Relaxed structures: CaWO4

In CaWO4, one Ca atom in 8 was replaced by Ru, Sn or Te. All runs used one cell of 48 atoms, in which the atoms and the lattice relaxed.

Ru substituting for Ca in CaWO4 (I41/a), 1 in 8, spin-polarized, relaxed in HSE06:
{"group": "I-4", "cell": {"a": 7.432, "c": 22.696}, "sites": [["Ca", "2a", 0, 0, 0], ["Ca", "2b", 0, 0, 0.5], ["Ca", "2c", 0, 0.5, 0.25], ["Ca", "8g", 0.2493, 0.2493, 0.3744], ["O", "8g", 0.0409, 0.1952, 0.2929], ["O", "8g", 0.0425, 0.1963, 0.7934], ["O", "8g", 0.0473, 0.6958, 0.5426], ["O", "8g", 0.0475, 0.6946, 0.0427], ["O", "8g", 0.0514, 0.3008, 0.6695], ["O", "8g", 0.0532, 0.2936, 0.1685], ["O", "8g", 0.0556, 0.7946, 0.9171], ["O", "8g", 0.0582, 0.7973, 0.4161], ["Ru", "2d", 0, 0.5, 0.75], ["W", "4e", 0, 0, 0.2494], ["W", "4f", 0, 0.5, 0.5002], ["W", "8g", 0.2476, 0.7486, 0.873]]}

Ru substituting for Ca in CaWO4 (I41/a), 1 in 8, spin-polarized, relaxed in PBEsol:
{"group": "I-4", "cell": {"a": 7.369, "c": 22.357}, "sites": [["Ca", "2a", 0, 0, 0], ["Ca", "2b", 0, 0, 0.5], ["Ca", "2c", 0, 0.5, 0.25], ["Ca", "8g", 0.2488, 0.7511, 0.6258], ["O", "8g", 0.0355, 0.1982, 0.294], ["O", "8g", 0.0379, 0.2026, 0.7941], ["O", "8g", 0.0461, 0.6997, 0.5435], ["O", "8g", 0.0463, 0.6979, 0.0436], ["O", "8g", 0.0464, 0.301, 0.6712], ["O", "8g", 0.0478, 0.2891, 0.1701], ["O", "8g", 0.0525, 0.7919, 0.9178], ["O", "8g", 0.0565, 0.7951, 0.4164], ["Ru", "2d", 0, 0.5, 0.75], ["W", "4e", 0, 0, 0.249], ["W", "4f", 0, 0.5, 0.5003], ["W", "8g", 0.2464, 0.7484, 0.8719]]}

Ru substituting for Ca in CaWO4 (I41/a), 1 in 8, spin-polarized, relaxed in r2SCAN:
{"group": "I-4", "cell": {"a": 7.402, "c": 22.566}, "sites": [["Ca", "2a", 0, 0, 0], ["Ca", "2b", 0, 0, 0.5], ["Ca", "2c", 0, 0.5, 0.25], ["Ca", "8g", 0.2489, 0.2493, 0.3744], ["O", "8g", 0.0395, 0.1972, 0.2933], ["O", "8g", 0.0411, 0.199, 0.7938], ["O", "8g", 0.0459, 0.6982, 0.5431], ["O", "8g", 0.046, 0.6966, 0.0431], ["O", "8g", 0.0493, 0.2999, 0.67], ["O", "8g", 0.0509, 0.2918, 0.1689], ["O", "8g", 0.0532, 0.7931, 0.9177], ["O", "8g", 0.0562, 0.7959, 0.4165], ["Ru", "2d", 0, 0.5, 0.75], ["W", "4e", 0, 0, 0.2493], ["W", "4f", 0, 0.5, 0.5003], ["W", "8g", 0.2473, 0.7486, 0.873]]}

Ru substituting for Ca in CaWO4 (I41/a), 1 in 8, spin-polarized, relaxed in r2SCAN+rVV10:
{"group": "I-4", "cell": {"a": 7.366, "c": 22.422}, "sites": [["Ca", "2a", 0, 0, 0], ["Ca", "2b", 0, 0, 0.5], ["Ca", "2c", 0, 0.5, 0.25], ["Ca", "8g", 0.2491, 0.2493, 0.3745], ["O", "8g", 0.0378, 0.1983, 0.2937], ["O", "8g", 0.0397, 0.2007, 0.7939], ["O", "8g", 0.0448, 0.6992, 0.5433], ["O", "8g", 0.045, 0.698, 0.0434], ["O", "8g", 0.0479, 0.2988, 0.6702], ["O", "8g", 0.0494, 0.2904, 0.1693], ["O", "8g", 0.0521, 0.7921, 0.9178], ["O", "8g", 0.055, 0.7945, 0.4169], ["Ru", "2d", 0, 0.5, 0.75], ["W", "4e", 0, 0, 0.2493], ["W", "4f", 0, 0.5, 0.5002], ["W", "8g", 0.2475, 0.7487, 0.8729]]}

Ru substituting for Ca in CaWO4 (I41/a), 1 in 8, spin-polarized, relaxed in HISS:
{"group": "I-4", "cell": {"a": 7.401, "c": 22.519}, "sites": [["Ca", "2a", 0, 0, 0], ["Ca", "2b", 0, 0, 0.5], ["Ca", "2c", 0, 0.5, 0.25], ["Ca", "8g", 0.2493, 0.2495, 0.3745], ["O", "8g", 0.0395, 0.1952, 0.293], ["O", "8g", 0.0412, 0.1965, 0.7935], ["O", "8g", 0.0454, 0.6959, 0.5428], ["O", "8g", 0.0456, 0.6949, 0.0429], ["O", "8g", 0.0515, 0.2987, 0.6693], ["O", "8g", 0.0532, 0.292, 0.1686], ["O", "8g", 0.0553, 0.793, 0.9174], ["O", "8g", 0.0576, 0.7953, 0.4165], ["Ru", "2d", 0, 0.5, 0.75], ["W", "4e", 0, 0, 0.2494], ["W", "4f", 0, 0.5, 0.5001], ["W", "8g", 0.2479, 0.7487, 0.8733]]}

Sn substituting for Ca in CaWO4 (I41/a), 1 in 8, relaxed in HSE06:
{"group": "I-4", "cell": {"a": 7.474, "c": 22.933}, "sites": [["Ca", "2a", 0, 0, 0], ["Ca", "2b", 0, 0, 0.5], ["Ca", "2c", 0, 0.5, 0.25], ["Ca", "8g", 0.2494, 0.2503, 0.3757], ["O", "8g", 0.0437, 0.6951, 0.0424], ["O", "8g", 0.0441, 0.6943, 0.5424], ["O", "8g", 0.0479, 0.1906, 0.794], ["O", "8g", 0.0495, 0.1949, 0.2915], ["O", "8g", 0.0524, 0.7938, 0.4191], ["O", "8g", 0.0549, 0.7962, 0.9184], ["O", "8g", 0.0564, 0.299, 0.1661], ["O", "8g", 0.057, 0.2894, 0.6652], ["Sn", "2d", 0, 0.5, 0.75], ["W", "4e", 0, 0, 0.2498], ["W", "4f", 0, 0.5, 0.0001], ["W", "8g", 0.2478, 0.748, 0.3771]]}

Sn substituting for Ca in CaWO4 (I41/a), 1 in 8, relaxed in PBEsol:
{"group": "I-4", "cell": {"a": 7.415, "c": 22.615}, "sites": [["Ca", "2a", 0, 0, 0], ["Ca", "2b", 0, 0, 0.5], ["Ca", "2c", 0, 0.5, 0.25], ["Ca", "8g", 0.2493, 0.7496, 0.1245], ["O", "8g", 0.0399, 0.699, 0.0435], ["O", "8g", 0.0403, 0.6976, 0.5435], ["O", "8g", 0.0461, 0.1935, 0.7944], ["O", "8g", 0.0478, 0.7911, 0.4203], ["O", "8g", 0.0487, 0.1995, 0.2925], ["O", "8g", 0.0503, 0.7936, 0.9192], ["O", "8g", 0.0533, 0.2971, 0.1668], ["O", "8g", 0.0548, 0.2857, 0.6662], ["Sn", "2d", 0, 0.5, 0.75], ["W", "4e", 0, 0, 0.2506], ["W", "4f", 0, 0.5, 0.0002], ["W", "8g", 0.2476, 0.2524, 0.1224]]}

Sn substituting for Ca in CaWO4 (I41/a), 1 in 8, relaxed in r2SCAN:
{"group": "I-4", "cell": {"a": 7.445, "c": 22.796}, "sites": [["Ca", "2a", 0, 0, 0], ["Ca", "2b", 0, 0, 0.5], ["Ca", "2c", 0, 0.5, 0.25], ["Ca", "8g", 0.2495, 0.7495, 0.1245], ["O", "8g", 0.0414, 0.6975, 0.0429], ["O", "8g", 0.0418, 0.6964, 0.543], ["O", "8g", 0.0468, 0.1923, 0.7942], ["O", "8g", 0.0492, 0.1977, 0.292], ["O", "8g", 0.0496, 0.7922, 0.4197], ["O", "8g", 0.052, 0.7947, 0.9188], ["O", "8g", 0.0545, 0.2979, 0.1664], ["O", "8g", 0.0557, 0.2873, 0.6658], ["Sn", "2d", 0, 0.5, 0.75], ["W", "4e", 0, 0, 0.2502], ["W", "4f", 0, 0.5, 0.0001], ["W", "8g", 0.2477, 0.2523, 0.1226]]}

Sn substituting for Ca in CaWO4 (I41/a), 1 in 8, relaxed in r2SCAN+rVV10:
{"group": "I-4", "cell": {"a": 7.407, "c": 22.628}, "sites": [["Ca", "2a", 0, 0, 0], ["Ca", "2b", 0, 0, 0.5], ["Ca", "2c", 0, 0.5, 0.25], ["Ca", "8g", 0.2495, 0.2505, 0.3755], ["O", "8g", 0.0401, 0.6988, 0.0432], ["O", "8g", 0.0405, 0.6977, 0.5433], ["O", "8g", 0.0454, 0.1935, 0.7945], ["O", "8g", 0.0482, 0.1993, 0.2923], ["O", "8g", 0.0483, 0.791, 0.4199], ["O", "8g", 0.0506, 0.7933, 0.919], ["O", "8g", 0.0531, 0.2968, 0.1667], ["O", "8g", 0.0546, 0.2858, 0.6662], ["Sn", "2d", 0, 0.5, 0.75], ["W", "4e", 0, 0, 0.2504], ["W", "4f", 0, 0.5, 0.0001], ["W", "8g", 0.2476, 0.2522, 0.1226]]}

Sn substituting for Ca in CaWO4 (I41/a), 1 in 8, relaxed in HISS:
{"group": "I-4", "cell": {"a": 7.442, "c": 22.726}, "sites": [["Ca", "2a", 0, 0, 0], ["Ca", "2b", 0, 0, 0.5], ["Ca", "2c", 0, 0.5, 0.25], ["Ca", "8g", 0.2496, 0.2503, 0.3756], ["O", "8g", 0.0411, 0.6956, 0.0427], ["O", "8g", 0.0415, 0.6943, 0.5427], ["O", "8g", 0.0467, 0.1904, 0.794], ["O", "8g", 0.0487, 0.1953, 0.2918], ["O", "8g", 0.0515, 0.7918, 0.4195], ["O", "8g", 0.0542, 0.7945, 0.9186], ["O", "8g", 0.0564, 0.2975, 0.1662], ["O", "8g", 0.0579, 0.2871, 0.6654], ["Sn", "2d", 0, 0.5, 0.75], ["W", "4e", 0, 0, 0.2501], ["W", "4f", 0, 0.5, 0.0002], ["W", "8g", 0.2476, 0.2524, 0.1226]]}

Te substituting for Ca in CaWO4 (I41/a), 1 in 8, relaxed in HSE06:
48
Lattice="-5.4093 5.5004 -0.0022 -5.0928 -5.1881 -0.0064 0.1677 -5.3395 11.5098" pbc="T T T"
Ca -0.073 -0.07 0.063
Ca -5.171 0.235 0.064
O -3.95 2.167 0.804
O -6.711 3.503 0.806
O -3.775 -3.312 1.05
O -6.571 -1.706 1.052
O -6.476 -4.406 1.896
O -3.867 -0.616 1.898
O -9.096 -0.498 1.924
O -6.658 0.98 1.925
Ca -5.328 2.834 2.83
Ca -5.174 -2.51 2.881
W -2.626 0.083 2.951
W -7.876 0.239 2.981
O -1.789 -1.264 3.793
O -3.457 1.435 3.79
O -3.354 -3.98 3.889
O -6.99 -1.041 3.888
O -9.565 -0.981 4.639
O -6.188 1.458 4.644
O -5.96 -3.903 4.678
O -4.378 -1.106 4.67
W -5.018 -5.178 5.544
W -5.325 0.157 5.547
Ca -2.53 -2.562 5.725
Ca -7.813 -2.459 5.724
O -6.198 -6.045 6.486
O -4.152 1.029 6.492
O -3.843 -4.432 6.658
O -6.501 -0.597 6.657
O -6.457 -3.283 7.621
O -3.899 -1.752 7.588
O -3.784 -7.081 7.905
O -1.141 -3.438 7.911
Ca -2.462 -5.258 8.596
W -5.164 -2.508 8.579
Te -7.678 -5.083 8.835
W -5.005 -7.858 8.925
O -4.361 -3.763 9.557
O -5.952 -1.245 9.56
O -4.195 -8.977 10.05
O -5.795 -6.738 10.06
O -8.351 -6.321 10.402
O -7.047 -3.875 10.407
O -3.151 -6.553 10.604
O -1.757 -3.957 10.605
W -7.525 -7.696 11.374
W -7.889 -2.5 11.377
